Orthorhombic Sr4TaNbN2O6 from first principles

Sr4TaNbN2O6 was modelled from Sr2TaNO3 (Cmcm) by replacing 50% of the Ta by Sb in an ordered pattern, then replacing Sb by Nb.

How was it computed?
HSE06: hybrid DFT (VASP), gave the structure
r2SCAN: meta-GGA DFT (VASP), relaxed for itself
SevenNet-0+D3(BJ): machine-learned potential, relaxed for itself

Computing times, on virtual CPUs of a shared Intel Xeon server
Method | k-points | One run
HSE06 (VASP) | 2×2×2 | not given
r2SCAN (VASP) | 5×5×5 | not given
rSCAN (GPAW) | 5×5×5 | 24 min on 8 CPUs
TASK (VASP) | 5×5×5 | not given
DD-PBE0 (VASP) | 3×3×3 | not given
HSE06+BSE (VASP) | 5×5×5 | not given
SevenNet-0+D3(BJ) | n/a | under 1 s on 1 CPU
One run is the wall time to compute the 14-atom cell from scratch, at fixed geometry with those k-points, plus any analysis of its bands, orbitals and charges, which differs between methods. One run of DD-PBE0 (VASP) leaves out the run for its permittivity. Semilocal runs correct the energies, forces and stresses of HSE06 (VASP) for a coarse k-mesh, and a single run's time leaves them out. The time of a method with +BSE in its name includes its semilocal bands and screening, but not the run whose gap it borrows.

Optical values are for the mean permittivity over polarisations, from direct transitions, broadened by 0.1 eV or more, and lack excitons, local fields and phonons. They have a k-mesh of their own (8×8×8), which can leave them a few per cent off. For HSE06 they come from its own bands, often on a coarser mesh. The onset of absorption is not the band gap. In tests on known crystals, it was typically 23% too low in PBEsol and 8% too low in r2SCAN, but 9% too high with the hybrid HSE06. In tests on transparent crystals, the index at 589 nm was typically 11% too high in PBEsol and 6% too high in r2SCAN, and 3 or 4% off with the hybrid HSE06. The HSE06 k-mesh is coarse, which can put its gap about 0.1 eV off.

Where are the atoms?
Orthorhombic, Amm2 (No. 38), with a = 5.715 Å, b = 12.483 Å, c = 5.778 Å
N 4c (0.250, 0, 0.499)
O 4c (0.252, 0, 0.997), 4d (0, 0.1597, 0.223), 4e (1/2, 0.3396, 0.271)
Sr 4d (0, 0.3556, 0.274), 4e (1/2, 0.1439, 0.231)
Nb 2a (0, 0, 0.275)
Ta 2b (1/2, 0, 0.736)

What does the calculation predict?
Property | Method and value
Band gap (eV) | HSE06 gives 1.88, r2SCAN gives 1.26
Formation energy (eV/atom) | HSE06 gives −2.604, r2SCAN gives −2.787, SevenNet-0+D3(BJ) gives −2.589
Volume per atom (Å³) | HSE06 gives 14.72, r2SCAN gives 14.84, SevenNet-0+D3(BJ) gives 14.86
Onset of strong absorption (10 per μm), in eV | HSE06 gives 4.24, r2SCAN gives 3.42
Reflectance at 589 nm (%) | HSE06 gives 17.1, r2SCAN gives 16.1
Refractive index at 589 nm | HSE06 gives 2.39, r2SCAN gives 2.34

In HSE06 the valence edge is mainly N p; the conduction edge is mainly Nb d and Ta d. Local-orbital PBEsol in the program SIESTA disagrees on the band gap, giving 0.76 eV. Excitons were added by the Bethe-Salpeter equation (HSE06+BSE, in VASP), on r2SCAN bands moved rigidly to the gap of HSE06. In tests, such excitons' binding energies lay 10 to 90% above those of published calculations. The ions are held still. In a polar crystal their screening weakens the real binding, at times severalfold if it is well under 1 eV. HSE06's gap is often 1 to 3 eV too narrow in a wide-gap crystal, and about 1 eV in a thin film, which puts the excitons too low by as much, and an index up to 15% too high. In HSE06+BSE, the lowest direct exciton's binding energy is 0.46 eV and the lowest bright exciton's energy is 1.43 eV. The binding energy counts from the smallest direct gap, and that exciton is bright.

What is known of its stability?
At 0 K, SevenNet-0+D3(BJ) finds it unstable, with imaginary vibration at the zone centre (down to 86i cm⁻¹).